Crystal record: Hf2WRu3Si3 (Amm2)

Hf2WRu3Si3 was built from Zr2WRu3Si3 (Amm2; itself made from ZrRuSi by substitution) by replacing Zr by Hf.

How was it computed?
We optimised the atoms and lattice with plane-wave r2SCAN in VASP, keeping the symmetry. For comparison we relaxed it with the machine-learned potential PET-OMat-S.

Computing times, on virtual CPUs of a shared Intel Xeon server
Method | k-points | One run
r2SCAN (VASP) | 9×6×6 | not given
r2SCAN (GPAW) | 9×6×6 | 2.6 min on 8 CPUs
OFR2 (VASP) | 9×6×6 | not given
TPSS (VASP) | 9×6×6 | not given
PET-OMat-S | n/a | under 1 s on 1 CPU
One run is the wall time to compute the 9-atom cell from scratch, at fixed geometry with those k-points, plus any analysis of its bands, orbitals and charges, which differs between methods.

A machine-learned potential finds that this structure, once disturbed, distorts and gains at least 14 meV per atom. The density of states is a broadened average over interpolated bands, and can be 20% or more from the value at the Fermi level itself.

Where are the atoms?
The crystal is orthorhombic (Amm2). Its primitive cell in extended XYZ format, in Å:
9
Lattice="-3.6949 0 0 0 -5.4727 3.3229 0 5.4727 3.3229" pbc="T T T"
Si -1.847 0 6.454
Si 0 1.745 3.389
Si 0 -1.745 3.389
Hf -1.847 -2.219 1.442
Hf -1.847 2.219 1.442
Ru 0 4.084 2.516
Ru 0 -4.084 2.516
Ru 0 0 1.581
W -1.847 0 3.854

What is known of its stability?
At 0 K, PET-OMat-S finds it unstable, with imaginary vibration in a supercell of 72 atoms (down to 73i cm⁻¹).

What does the calculation predict?
Method | Formation energy (eV/atom) | Volume per atom (Å³) | Bulk modulus (GPa) | Density of states at E_F (states/eV per atom)
r2SCAN | −0.746 | 14.93 | n/a | 0.54
PET-OMat-S | −0.702 | 15.16 | 212 | n/a

It has no band gap in r2SCAN, and the states at the Fermi level are mainly Ru d and W d.